Computed properties of TaMo2Mn (Immm)

TaMo2Mn was derived from HfNb2Mn (Immm) by replacing Hf by Ta, then replacing Nb by Mo.

Method
Our DFT code relaxed the cell in r2SCAN, with our DFT code's soft PAW datasets, plane waves to 500 eV, Gaussian smearing of 0.1 eV. A copy was also relaxed with the hybrid HSE06 (our DFT code) and PBEsol (our DFT code).

Computing times, on virtual CPUs of a shared Intel Xeon server
Method | k-points | One run
r2SCAN (our DFT code) | 12×12×12 | 88 s on 1 CPU
r2SCAN (VASP) | 12×12×12 | not given
PBEsol (our DFT code) | 12×12×12 | 48 s on 1 CPU
r2SCAN+rVV10 (our DFT code) | 12×12×12 | 74 s on 1 CPU
TM (VASP) | 12×12×12 | not given
HSE06 (our DFT code) | 10×10×10 | 47 s on 6 CPUs
HISS (our DFT code) | 10×10×10 | 63 s on 6 CPUs
One run is the wall time to compute the 4-atom cell from scratch, at fixed geometry with those k-points, plus any analysis of its bands, orbitals and charges, which differs between methods.

The properties listed below are for a state with no moment on Mn. The formation energy's elemental references include antiferromagnetic fcc Mn. HSE06 tends to make a metal's bands too wide and its moments too large, so a GGA is often nearer to measurement. The density of states is a broadened average over interpolated bands, and can be 20% or more from the value at the Fermi level itself.

Structure
The crystal is orthorhombic (Immm). Its primitive cell in extended XYZ format, in Å:
4
Lattice="-3.1124 0 0 0 4.3659 0 1.5562 -2.1829 -4.4122" pbc="T T T"
Mn -1.556 2.183 0
Mo 0 2.183 -2.167
Mo -1.556 0 -2.246
Ta 0 0 0

Properties
Property | Method and value
Formation energy (eV/atom) | r2SCAN gives 0.070, HSE06 gives 0.380, PBEsol gives −0.023
Volume per atom (Å³) | r2SCAN gives 14.99, HSE06 gives 14.90, PBEsol gives 14.70
Bulk modulus (GPa) | HSE06 gives 262, PBEsol gives 263
Density of states at E_F (states/eV per atom) | r2SCAN gives 0.59, HSE06 gives 0.43, PBEsol gives 0.69
Shear modulus (GPa) | HSE06 gives 127, PBEsol gives 107
Debye temperature from elasticity (K) | HSE06 gives 440, PBEsol gives 405

It has no band gap in r2SCAN, and the states at the Fermi level are mainly Mo d and Mn d. It has none in HSE06 or HISS either.

Stability
At 0 K, r2SCAN finds no imaginary vibration at the zone centre. In r2SCAN it is unstable against its elements.